Mg2IrCuN2 (Pmmm)

Mg2IrCuN2 was derived from Ca2IrCuN2 (Pmmm) by replacing Ca by Mg.

We optimised the atoms and lattice with plane-wave r2SCAN, keeping the symmetry. For comparison we relaxed it with the hybrid HSE06, PBEsol and the machine-learned potential MACE-MPA-0.

Computing times, on virtual CPUs of a shared AMD EPYC server
Method | k-points | One run
r2SCAN | 10×10×5 | 51 s on 1 CPU
PBEsol | 10×10×5 | 39 s on 1 CPU
r2SCAN (second run) | 10×10×5 | 31 s on 1 CPU
HSE06 | 8×8×4 | 60 s on 2 CPUs
MACE-MPA-0 | n/a | under 1 s on 1 CPU
One run is the wall time to compute the 6-atom cell from scratch, at fixed geometry with those k-points, plus any analysis of its bands, orbitals and charges, which differs between methods.

A machine-learned potential finds that this structure, once disturbed, distorts and gains at least 28 meV per atom. HSE06 tends to make a metal's bands too wide and its moments too large, so a GGA is often nearer to measurement. The density of states is a broadened average over interpolated bands, and can be 20% or more from the value at the Fermi level itself.

Property | r2SCAN | HSE06 | PBEsol | MACE-MPA-0
Formation energy (eV/atom) | −0.204 | −0.109 | −0.166 | −0.212
Volume per atom (Å³) | 13.42 | 13.54 | 13.29 | 13.09
Bulk modulus (GPa) | n/a | n/a | 130 | 129
Density of states at E_F (states/eV per atom) | 0.23 | 0.11 | 0.30 | n/a
Highest phonon at Γ (cm⁻¹) | 1064 | 1076 | 1059 | 851

It has no band gap in r2SCAN, and the states at the Fermi level are mainly Ir d, N p and Cu d. It has none in HSE06 either.

At 0 K, r2SCAN finds it unstable, with imaginary vibration at the zone centre (down to 99i cm⁻¹).

The crystal is orthorhombic (Pmmm). Its primitive cell in JSON:
{"lattice_angstrom": [[3.6269, 0.0, 0.0], [0.0, 3.6493, 0.0], [0.0, 0.0, 6.0825]], "species": ["N", "N", "Mg", "Mg", "Cu", "Ir"], "fractional": [[0.5, 0.0, 0.0], [0.0, 0.5, 0.5], [0.0, 0.0, 0.2404], [0.0, 0.0, 0.7596], [0.5, 0.5, 0.0], [0.5, 0.5, 0.5]]}